Relaxed structures: Mo2VReTe8

In Mo2VReTe8, a fraction x of the Mo atoms was replaced by W. Every composition used one cell of 12 atoms with 2 of these sites, and the atoms and the lattice relaxed.

MoWVReTe8 (Cm), relaxed in rev-vdW-DF2 (VASP):
{"group": "Cm", "cell": {"a": 28.662, "b": 3.525, "c": 6.114, "beta": 102.3}, "sites": [["Mo", "2a", 0.2501, 0, 0.9177], ["Re", "2a", 0, 0.5, 0.8373], ["Te", "2a", 0.0626, 0, 0.7257], ["Te", "2a", 0.0635, 0.5, 0.2319], ["Te", "2a", 0.1849, 0.5, 0.0178], ["Te", "2a", 0.185, 0, 0.5197], ["Te", "2a", 0.315, 0, 0.649], ["Te", "2a", 0.3151, 0.5, 0.1484], ["Te", "2a", 0.4366, 0, 0.1053], ["Te", "2a", 0.4374, 0.5, 0.6005], ["V", "2a", 0, 0, 0.3306], ["W", "2a", 0.2499, 0.5, 0.416]]}

W2VReTe8 (Imm2), relaxed in rev-vdW-DF2 (VASP):
{"group": "Imm2", "cell": {"a": 3.525, "b": 28.027, "c": 6.114}, "sites": [["Re", "2b", 0, 0.5, 0.6625], ["Te", "4d", 0, 0.0625, 0.3367], ["Te", "4d", 0, 0.1849, 0.6662], ["Te", "4d", 0, 0.3152, 0.6667], ["Te", "4d", 0, 0.4366, 0.3312], ["V", "2a", 0, 0, 0.6694], ["W", "4d", 0, 0.2501, 0.3332]]}
